Computed properties of ScTa3Re2 (Imm2)

ScTa3Re2 was modelled from ScNb3Re2 (Imm2; itself made from ZrMo2 by substitution) by replacing Nb by Ta.

Method
Structure relaxed by PBE in a DFT program. Relaxed separately: the machine-learned potential PET-OMAD-S and r2SCAN.

Computing times, on virtual CPUs of a shared Intel Xeon (Granite Rapids) server
Method | k-points | One run
PBE | 9×9×9 | 3.6 min on 1 CPU
r2SCAN | 9×9×9 | 3.9 min on 1 CPU
PET-OMAD-S | n/a | under 1 s on 1 CPU
One run is the wall time to compute the 6-atom cell from scratch, at fixed geometry with those k-points, plus any analysis of its bands, orbitals and charges, which differs between methods.

The density of states is a broadened average over interpolated bands, and can be 20% or more from the value at the Fermi level itself.

Structure
The crystal is orthorhombic (Imm2). Its primitive cell in POSCAR format:
ScTa3Re2
1.0
-2.7528 2.6452 -3.7503
2.7528 -2.6452 -3.7503
-2.7528 -2.6452 3.7503
Sc Ta Re
1 3 2
Direct
0.2476 0.7476 0.5
0.5045 0.5045 0
0.3747 0.1248 0.2499
0.8748 0.1248 0.7501
0.8742 0.6249 0.7507
0.8742 0.1235 0.2493

Properties
Method | Formation energy (eV/atom) | Volume per atom (Å³) | Bulk modulus (GPa) | Density of states within 0.4 eV of E_F (states/eV per atom)
PBE | −0.193 | 18.21 | n/a | 0.47
PET-OMAD-S | −0.128 | 17.68 | 203 | n/a
r2SCAN | −0.235 | 17.97 | n/a | 0.41

It has no band gap in PBE, and the states at the Fermi level are mainly Ta d and Re d.

Stability
At 0 K, PET-OMAD-S finds no imaginary vibration in a supercell of 48 atoms.